Relaxed structures: PtAu4

Films of PtAu4 with (101) faces were cut to different thicknesses. Each has the bulk's composition, and bare surfaces. Indices refer to the conventional cell of the ordered crystal (I4/m). On the cubic axes of the simpler crystal in which Pt and Au aren't told apart, (101) is of the type {531}. The in-plane lattice was held at the bulk's, and all atoms relaxed.

The (101) surface of PtAu4 (I4/m), 3.4 Å film, relaxed in r2SCAN:
5
Lattice="4.9945 0 0 -0.8427 4.9229 0 0 0 15.7365" pbc="T T F"
Au 0.668 1.837 6.582
Au 4.106 4.041 7.337
Pt 3.309 1.421 7.868
Au 1.67 3.725 8.399
Au 0.956 1.006 9.154

The (101) surface of PtAu4 (I4/m), 3.4 Å film, relaxed in PBEsol:
5
Lattice="4.9499 0 0 -0.8351 4.879 0 0 0 15.7365" pbc="T T F"
Au 0.677 1.807 6.588
Au 4.076 4.01 7.344
Pt 3.28 1.409 7.868
Au 1.649 3.687 8.392
Au 0.933 1.01 9.148

The (101) surface of PtAu4 (I4/m), 6.9 Å film, relaxed in r2SCAN:
10
Lattice="4.9945 0 0 -0.8427 4.9229 0 0 0 19.166" pbc="T T F"
Au 0.732 1.822 6.658
Au 4.072 4.118 7.117
Pt 3.264 1.475 7.804
Au 1.641 3.773 8.448
Au 0.83 1.028 9.302
Au 4.103 3.236 9.864
Au 3.292 0.491 10.718
Pt 1.669 2.789 11.362
Au 0.861 0.146 12.049
Au 4.201 2.442 12.508

The (101) surface of PtAu4 (I4/m), 6.9 Å film, relaxed in PBEsol:
10
Lattice="4.9499 0 0 -0.8351 4.879 0 0 0 19.166" pbc="T T F"
Au 0.728 1.813 6.679
Au 4.042 4.084 7.153
Pt 3.235 1.453 7.831
Au 1.627 3.725 8.472
Au 0.813 1.013 9.298
Au 4.076 3.213 9.868
Au 3.262 0.501 10.694
Pt 1.654 2.773 11.335
Au 0.847 0.142 12.013
Au 4.161 2.413 12.487

The (101) surface of PtAu4 (I4/m), 10.3 Å film, relaxed in r2SCAN:
15
Lattice="4.9945 0 0 -0.8427 4.9229 0 0 0 22.5955" pbc="T T F"
Au 0.757 1.831 6.625
Au 4.092 4.119 7.123
Pt 3.289 1.484 7.799
Au 1.662 3.765 8.435
Au 0.831 1.04 9.258
Au 4.127 3.251 9.917
Au 3.292 0.583 10.594
Pt 1.624 2.843 11.298
Au 0.798 0.18 12.001
Au 4.115 2.434 12.679
Au 2.417 4.646 13.337
Au 1.586 1.921 14.161
Pt -0.041 4.201 14.796
Au 4.15 1.566 15.473
Au 2.491 3.854 15.971

The (101) surface of PtAu4 (I4/m), 10.3 Å film, relaxed in PBEsol:
15
Lattice="4.9499 0 0 -0.8351 4.879 0 0 0 22.5955" pbc="T T F"
Au 0.745 1.822 6.664
Au 4.058 4.086 7.172
Pt 3.253 1.464 7.835
Au 1.642 3.721 8.474
Au 0.814 1.024 9.274
Au 4.089 3.223 9.929
Au 3.262 0.58 10.601
Pt 1.609 2.817 11.298
Au 0.792 0.176 11.994
Au 4.079 2.412 12.667
Au 2.405 4.611 13.321
Au 1.577 1.914 14.122
Pt -0.034 4.171 14.76
Au 4.111 1.549 15.423
Au 2.473 3.812 15.932
